Relaxed structures: SnPb2Si13

Biaxial strain was applied to SnPb2Si13 in the (001) plane. Positive strain is tensile. The atoms and the rest of the lattice relaxed, so that the only stress is the imposed one.

SnPb2Si13 (P-42m), -2.4% biaxial strain in the (001) plane, relaxed in r2SCAN (VASP):
{"group": "P-42m", "cell": {"a": 5.529, "c": 11.633}, "sites": [["Pb", "1a", 0, 0, 0], ["Pb", "1c", 0, 0, 0.5], ["Si", "1b", 0.5, 0.5, 0.5], ["Si", "4m", 0, 0.5, 0.2564], ["Si", "4n", 0.2505, 0.2505, 0.1429], ["Si", "4n", 0.2679, 0.2679, 0.6292], ["Sn", "1d", 0.5, 0.5, 0]]}

SnPb2Si13 (P-42m), -2.4% biaxial strain in the (001) plane, relaxed in PBEsol (VASP):
{"group": "P-42m", "cell": {"a": 5.52, "c": 11.626}, "sites": [["Pb", "1a", 0, 0, 0], ["Pb", "1c", 0, 0, 0.5], ["Si", "1b", 0.5, 0.5, 0.5], ["Si", "4m", 0, 0.5, 0.2564], ["Si", "4n", 0.2507, 0.2507, 0.1429], ["Si", "4n", 0.2682, 0.2682, 0.6294], ["Sn", "1d", 0.5, 0.5, 0]]}

SnPb2Si13 (P-42m), -2.4% biaxial strain in the (001) plane, relaxed in SG4 (VASP):
{"group": "P-42m", "cell": {"a": 5.501, "c": 11.602}, "sites": [["Pb", "1a", 0, 0, 0], ["Pb", "1c", 0, 0, 0.5], ["Si", "1b", 0.5, 0.5, 0.5], ["Si", "4m", 0, 0.5, 0.2566], ["Si", "4n", 0.2506, 0.2506, 0.1434], ["Si", "4n", 0.2687, 0.2687, 0.6296], ["Sn", "1d", 0.5, 0.5, 0]]}

SnPb2Si13 (P-42m), -1.2% biaxial strain in the (001) plane, relaxed in r2SCAN (VASP):
{"group": "P-42m", "cell": {"a": 5.597, "c": 11.527}, "sites": [["Pb", "1a", 0, 0, 0], ["Pb", "1c", 0, 0, 0.5], ["Si", "1b", 0.5, 0.5, 0.5], ["Si", "4m", 0, 0.5, 0.2565], ["Si", "4n", 0.2505, 0.2505, 0.1429], ["Si", "4n", 0.2677, 0.2677, 0.6292], ["Sn", "1d", 0.5, 0.5, 0]]}

SnPb2Si13 (P-42m), -1.2% biaxial strain in the (001) plane, relaxed in PBEsol (VASP):
{"group": "P-42m", "cell": {"a": 5.588, "c": 11.51}, "sites": [["Pb", "1a", 0, 0, 0], ["Pb", "1c", 0, 0, 0.5], ["Si", "1b", 0.5, 0.5, 0.5], ["Si", "4m", 0, 0.5, 0.2565], ["Si", "4n", 0.2506, 0.2506, 0.1429], ["Si", "4n", 0.2679, 0.2679, 0.6293], ["Sn", "1d", 0.5, 0.5, 0]]}

SnPb2Si13 (P-42m), -1.2% biaxial strain in the (001) plane, relaxed in SG4 (VASP):
{"group": "P-42m", "cell": {"a": 5.569, "c": 11.478}, "sites": [["Pb", "1a", 0, 0, 0], ["Pb", "1c", 0, 0, 0.5], ["Si", "1b", 0.5, 0.5, 0.5], ["Si", "4m", 0, 0.5, 0.2567], ["Si", "4n", 0.2506, 0.2506, 0.1434], ["Si", "4n", 0.2685, 0.2685, 0.6295], ["Sn", "1d", 0.5, 0.5, 0]]}

SnPb2Si13 (P-42m), +1.2% biaxial strain in the (001) plane, relaxed in r2SCAN (VASP):
{"group": "P-42m", "cell": {"a": 5.732, "c": 11.312}, "sites": [["Pb", "1a", 0, 0, 0], ["Pb", "1c", 0, 0, 0.5], ["Si", "1b", 0.5, 0.5, 0.5], ["Si", "4m", 0, 0.5, 0.2567], ["Si", "4n", 0.2505, 0.2505, 0.1429], ["Si", "4n", 0.2674, 0.2674, 0.6291], ["Sn", "1d", 0.5, 0.5, 0]]}

SnPb2Si13 (P-42m), +1.2% biaxial strain in the (001) plane, relaxed in PBEsol (VASP):
{"group": "P-42m", "cell": {"a": 5.724, "c": 11.272}, "sites": [["Pb", "1a", 0, 0, 0], ["Pb", "1c", 0, 0, 0.5], ["Si", "1b", 0.5, 0.5, 0.5], ["Si", "4m", 0, 0.5, 0.2567], ["Si", "4n", 0.2506, 0.2506, 0.143], ["Si", "4n", 0.2676, 0.2676, 0.6293], ["Sn", "1d", 0.5, 0.5, 0]]}

SnPb2Si13 (P-42m), +1.2% biaxial strain in the (001) plane, relaxed in SG4 (VASP):
{"group": "P-42m", "cell": {"a": 5.704, "c": 11.228}, "sites": [["Pb", "1a", 0, 0, 0], ["Pb", "1c", 0, 0, 0.5], ["Si", "1b", 0.5, 0.5, 0.5], ["Si", "4m", 0, 0.5, 0.2569], ["Si", "4n", 0.2506, 0.2506, 0.1436], ["Si", "4n", 0.2681, 0.2681, 0.6295], ["Sn", "1d", 0.5, 0.5, 0]]}

SnPb2Si13 (P-42m), +2.4% biaxial strain in the (001) plane, relaxed in r2SCAN (VASP):
{"group": "P-42m", "cell": {"a": 5.8, "c": 11.202}, "sites": [["Pb", "1a", 0, 0, 0], ["Pb", "1c", 0, 0, 0.5], ["Si", "1b", 0.5, 0.5, 0.5], ["Si", "4m", 0, 0.5, 0.2566], ["Si", "4n", 0.2503, 0.2503, 0.1426], ["Si", "4n", 0.2669, 0.2669, 0.6289], ["Sn", "1d", 0.5, 0.5, 0]]}

SnPb2Si13 (P-42m), +2.4% biaxial strain in the (001) plane, relaxed in PBEsol (VASP):
{"group": "P-42m", "cell": {"a": 5.792, "c": 11.148}, "sites": [["Pb", "1a", 0, 0, 0], ["Pb", "1c", 0, 0, 0.5], ["Si", "1b", 0.5, 0.5, 0.5], ["Si", "4m", 0, 0.5, 0.2568], ["Si", "4n", 0.2506, 0.2506, 0.1431], ["Si", "4n", 0.2675, 0.2675, 0.6293], ["Sn", "1d", 0.5, 0.5, 0]]}

SnPb2Si13 (P-42m), +2.4% biaxial strain in the (001) plane, relaxed in SG4 (VASP):
{"group": "P-42m", "cell": {"a": 5.771, "c": 11.092}, "sites": [["Pb", "1a", 0, 0, 0], ["Pb", "1c", 0, 0, 0.5], ["Si", "1b", 0.5, 0.5, 0.5], ["Si", "4m", 0, 0.5, 0.2572], ["Si", "4n", 0.2506, 0.2506, 0.1439], ["Si", "4n", 0.2681, 0.2681, 0.6295], ["Sn", "1d", 0.5, 0.5, 0]]}

SnPb2Si13 (P-42m), +2.4% biaxial strain in the (001) plane, other dimensions held, relaxed in r2SCAN (VASP):
{"group": "P-42m", "cell": {"a": 5.8, "c": 11.42}, "sites": [["Pb", "1a", 0, 0, 0], ["Pb", "1c", 0, 0, 0.5], ["Si", "1b", 0.5, 0.5, 0.5], ["Si", "4m", 0, 0.5, 0.2565], ["Si", "4n", 0.2503, 0.2503, 0.1424], ["Si", "4n", 0.2668, 0.2668, 0.6288], ["Sn", "1d", 0.5, 0.5, 0]]}

SnPb2Si13 (P-42m), +2.4% biaxial strain in the (001) plane, other dimensions held, relaxed in PBEsol (VASP):
{"group": "P-42m", "cell": {"a": 5.792, "c": 11.393}, "sites": [["Pb", "1a", 0, 0, 0], ["Pb", "1c", 0, 0, 0.5], ["Si", "1b", 0.5, 0.5, 0.5], ["Si", "4m", 0, 0.5, 0.2567], ["Si", "4n", 0.2506, 0.2506, 0.1428], ["Si", "4n", 0.2674, 0.2674, 0.6291], ["Sn", "1d", 0.5, 0.5, 0]]}

SnPb2Si13 (P-42m), +2.4% biaxial strain in the (001) plane, other dimensions held, relaxed in SG4 (VASP):
{"group": "P-42m", "cell": {"a": 5.771, "c": 11.355}, "sites": [["Pb", "1a", 0, 0, 0], ["Pb", "1c", 0, 0, 0.5], ["Si", "1b", 0.5, 0.5, 0.5], ["Si", "4m", 0, 0.5, 0.2569], ["Si", "4n", 0.2505, 0.2505, 0.1434], ["Si", "4n", 0.2679, 0.2679, 0.6293], ["Sn", "1d", 0.5, 0.5, 0]]}
